Crystal record: MgAu2GeS2Se2 (C2)

MgAu2GeS2Se2 was modelled from CaAu2GeS2Se2 (C2) by replacing Ca by Mg.

Structure relaxed by r2SCAN in our DFT code. Also run on that structure: the hybrid HSE06 (VASP) and PBEsol+SOC (GPAW). Relaxed separately: PBEsol (our DFT code).

Computing times, on virtual CPUs of a shared AMD EPYC server
Method | k-points | One run
r2SCAN (our DFT code) | 4×4×5 | 86 s on 1 CPU
PBEsol (our DFT code) | 4×4×5 | 47 s on 1 CPU
PBEsol+SOC (GPAW) | 4×4×5 | not given
r2SCAN+D3(BJ) (VASP) | 4×4×5 | not given
rMGGAC (VASP) | 4×4×5 | not given
HSE12 (our DFT code) | 3×3×3 | 89 s on 1 CPU
HSE06 (VASP) | 3×3×3 | not given
One run is the wall time to compute the 8-atom cell from scratch, at fixed geometry with those k-points, plus any analysis of its bands, orbitals and charges, which differs between methods.

The formation energy's elemental references include the S8 molecule.

data_MgAu2GeS2Se2
_symmetry_space_group_name_H-M 'C2'
_symmetry_Int_Tables_number 5
_cell_length_a 11.588
_cell_length_b 6.387
_cell_length_c 6.439
_cell_angle_alpha 90
_cell_angle_beta 123.68
_cell_angle_gamma 90
loop_
_atom_site_label
_atom_site_fract_x
_atom_site_fract_y
_atom_site_fract_z
S1 0.3709 0.7691 0.0668
Mg1 0 0.9977 0
Ge1 0 0.488 0
Se1 0.1477 0.7172 0.3404
Au1 0 0.7417 0.5
Au2 0 0.2523 0.5

Mg has 2 S at 2.48 and 2 Se at 2.60 Å; Ge has 2 S at 2.26 and 2 Se at 2.39 Å.

At 0 K, r2SCAN finds no imaginary vibration at the zone centre.

Band gap (eV): r2SCAN gives 1.44, HSE06 gives 1.98, PBEsol gives 0.86, PBEsol+SOC gives 0.96
Formation energy (eV/atom): r2SCAN gives −0.559, PBEsol gives −0.439
Volume per atom (Å³): r2SCAN gives 24.79, PBEsol gives 23.24
Mean static permittivity: r2SCAN gives 7.6
Bulk modulus (GPa): PBEsol gives 21
Harmonic-mean hole mass (m_e): r2SCAN gives 0.41, PBEsol gives 0.33
Long-wavelength refractive index: r2SCAN gives 2.48

In r2SCAN the gap is nearly direct; the valence edge is mainly Au d and Au s. The machine-learned potential MACE-MPA-0 has no result, as it relaxes the crystal to another structure.